Al8SbAs5Bi2 (I-42m)

Al8SbAs5Bi2 was derived from Ga4Sb3Bi (P-4m2; itself made from GaSb by substitution) by replacing Ga by Al, then replacing 83.3% of the Sb by As in an ordered pattern.

How was it computed?
We optimised the atoms and lattice with plane-wave PBE in VASP, keeping the symmetry. We then ran the hybrid HSE06@PBE (GPAW) on the result.

Computing times, on virtual CPUs of a shared server
Method | k-points | One run
PBE (VASP) | 4×4×4 | not given
mBJ (VASP) | 4×4×4 | not given
HSE06@PBE (GPAW) | 2×2×2 | 3 min on 4 CPUs
One run is the wall time to compute the 16-atom cell from scratch, at fixed geometry with those k-points, plus any analysis of its bands, orbitals and charges, which differs between methods.

Spin-orbit coupling is left out of the properties listed below, though the crystal holds Bi.

What does the calculation predict?
Property | Method and value
Band gap (eV) | PBE gives 0.44, HSE06@PBE gives 1.04
Formation energy (eV/atom) | PBE gives −0.265
Volume per atom (Å³) | PBE gives 26.51

In PBE the gap is direct in this ordered cell; the valence edge is mainly Bi p and As p; the conduction edge is mainly As s and Al s.

What is known of its stability?
At 0 K, the machine-learned potential PET-OMAD-S finds no imaginary vibration in a supercell of 64 atoms. Its PBE energy of mixing from Al4Sb3Bi and Al4As3Bi in the P-4m2 structure is +10 meV/atom.

Where are the atoms?
The crystal is tetragonal (I-42m). Its primitive cell in extended XYZ format, in Å:
16
Lattice="4.214 4.214 0 4.214 -4.214 0 0 4.214 -11.943" pbc="T T T"
Al 6.321 -0.049 -1.701
Al 2.107 0.049 -1.701
Al 4.165 2.107 -10.242
Al 4.263 6.321 -10.242
Al 2.107 4.31 -7.464
Al 6.321 4.118 -7.464
Al 4.31 2.107 -4.479
Al 4.118 -2.107 -4.479
As 4.214 0 -8.852
As 4.214 4.214 -8.852
As 6.321 2.107 -5.971
As 4.214 0 -3.091
As 4.214 4.214 -3.091
Sb 2.107 2.107 -5.971
Bi 6.321 2.107 -11.885
Bi 6.321 2.107 -0.058